Crystal record: Ca2FeCo3Si4 (C222)

This crystal was built from CaFe2Si2 (I4/mmm) by replacing 75% of the Fe by Co in an ordered pattern.

Method
Structure relaxed by r2SCAN in our DFT code. Also run on that structure: PBEsol+SOC (VASP). Relaxed separately: the hybrid HSE06 (our DFT code) and PBEsol (our DFT code).

Computing times, on virtual CPUs of a shared AMD EPYC server
Method | k-points | One run
r2SCAN (our DFT code) | 6×6×6 | 1.9 min on 1 CPU
PBEsol (our DFT code) | 6×6×6 | 59 s on 1 CPU
PBEsol+SOC (VASP) | 6×6×6 | not given
r2SCAN (our DFT code, second run) | 6×6×6 | 56 s on 1 CPU
HSE06 (our DFT code) | 6×6×6 | 1.7 min on 4 CPUs
One run is the wall time to compute the 10-atom cell from scratch, at fixed geometry with those k-points, plus any analysis of its bands, orbitals and charges, which differs between methods.

The properties listed below are for a state with no moment on Co or Fe. HSE06 tends to make a metal's bands too wide and its moments too large, so a GGA is often nearer to measurement. The density of states is a broadened average over interpolated bands, and can be 20% or more from the value at the Fermi level itself.

Structure
{"space_group": "C222 (No. 21)", "abc_angstrom": [5.507, 9.813, 5.507], "angles": [90, 90, 90], "sites": [["Si", "8l", 0.2515, 0.1142, 0.2517], ["Ca", "4k", 0.25, 0.75, 0.2487], ["Co", "2d", 0, 0, 0.5], ["Co", "2b", 0, 0.5, 0], ["Fe", "2c", 0, 0.5, 0.5], ["Co", "2a", 0, 0, 0]]}

Properties
Formation energy (eV/atom): r2SCAN gives −0.491, HSE06 gives −0.295, PBEsol gives −0.644
Volume per atom (Å³): r2SCAN gives 14.88, HSE06 gives 14.77, PBEsol gives 14.60
Bulk modulus (GPa): PBEsol gives 122
Density of states within 0.4 eV of E_F (states/eV per atom): r2SCAN gives 0.50, HSE06 gives 0.29, PBEsol gives 0.57, PBEsol+SOC gives 0.57
Shear modulus (GPa): PBEsol gives 83
Debye temperature from elasticity (K): PBEsol gives 559

It has no band gap in r2SCAN, and the states at the Fermi level are mainly Co d, Si p and Fe d. It has none in HSE06 either.

Stability
At 0 K, r2SCAN finds no imaginary vibration at the zone centre. Its r2SCAN energy of mixing from CaFe2Si2 and CaCo2Si2 in the I4/mmm structure is +16 meV/atom.